Relaxed structures: Au5CuSn6

The amount of Zn in Au5CuSn6 was varied, by putting it in place of one Au atom (site 2 of 3) in cells of 36 and 12 atoms. In each cell the atoms and the lattice relaxed.

Zn substituting for Au (site 2 of 3) in Au5CuSn6 (P-3m1), 6.67% Zn, relaxed in r2SCAN:
{"group": "P31m", "cell": {"a": 7.5, "c": 16.374}, "sites": [["Au", "1a", 0, 0, 0.1718], ["Au", "1a", 0, 0, 0.3457], ["Au", "1a", 0, 0, 0.8202], ["Au", "1a", 0, 0, 0.9975], ["Au", "2b", "1/3", "2/3", 0.1711], ["Au", "2b", "1/3", "2/3", 0.343], ["Au", "2b", "1/3", "2/3", 0.6569], ["Au", "2b", "1/3", "2/3", 0.829], ["Au", "2b", "1/3", "2/3", 0.9996], ["Cu", "1a", 0, 0, 0.5068], ["Cu", "2b", "1/3", "2/3", 0.4999], ["Sn", "3c", 0, 0.3303, 0.9133], ["Sn", "3c", 0, 0.3326, 0.2569], ["Sn", "3c", 0, 0.3334, 0.5728], ["Sn", "3c", 0, 0.6629, 0.743], ["Sn", "3c", 0, 0.6668, 0.4293], ["Sn", "3c", 0, 0.6679, 0.0851], ["Zn", "1a", 0, 0, 0.658]]}

Zn substituting for Au (site 2 of 3) in Au5CuSn6 (P-3m1), 6.67% Zn, relaxed in PBEsol:
{"group": "P31m", "cell": {"a": 7.46, "c": 16.237}, "sites": [["Au", "1a", 0, 0, 0.1716], ["Au", "1a", 0, 0, 0.3452], ["Au", "1a", 0, 0, 0.821], ["Au", "1a", 0, 0, 0.9977], ["Au", "2b", "1/3", "2/3", 0.171], ["Au", "2b", "1/3", "2/3", 0.3427], ["Au", "2b", "1/3", "2/3", 0.6572], ["Au", "2b", "1/3", "2/3", 0.8291], ["Au", "2b", "1/3", "2/3", 0.9995], ["Cu", "1a", 0, 0, 0.5066], ["Cu", "2b", "1/3", "2/3", 0.4999], ["Sn", "3c", 0, 0.3305, 0.9133], ["Sn", "3c", 0, 0.3326, 0.2569], ["Sn", "3c", 0, 0.3333, 0.5731], ["Sn", "3c", 0, 0.6634, 0.743], ["Sn", "3c", 0, 0.6669, 0.429], ["Sn", "3c", 0, 0.6678, 0.0851], ["Zn", "1a", 0, 0, 0.6583]]}

Zn substituting for Au (site 2 of 3) in Au5CuSn6 (P-3m1), 20% Zn, relaxed in r2SCAN:
12
Lattice="2.174 -3.7654 0 2.174 3.7654 0 0 0 16.1336" pbc="T T T"
Sn 2.174 -1.255 1.356
Au 0 0 2.755
Sn 2.174 1.255 4.157
Au 0 0 5.574
Sn 2.174 -1.255 6.975
Cu 0 0 8.173
Sn 2.174 1.255 9.281
Zn 0 0 10.617
Sn 2.174 -1.255 11.975
Au 0 0 13.256
Sn 2.174 1.255 14.673
Au 0 0 16.077

Zn substituting for Au (site 2 of 3) in Au5CuSn6 (P-3m1), 20% Zn, relaxed in PBEsol:
12
Lattice="2.1632 -3.7468 0 2.1632 3.7468 0 0 0 15.9972" pbc="T T T"
Sn 2.163 -1.249 1.346
Au 0 0 2.73
Sn 2.163 1.249 4.122
Au 0 0 5.52
Sn 2.163 -1.249 6.903
Cu 0 0 8.1
Sn 2.163 1.249 9.207
Zn 0 0 10.531
Sn 2.163 -1.249 11.869
Au 0 0 13.152
Sn 2.163 1.249 14.556
Au 0 0 15.945
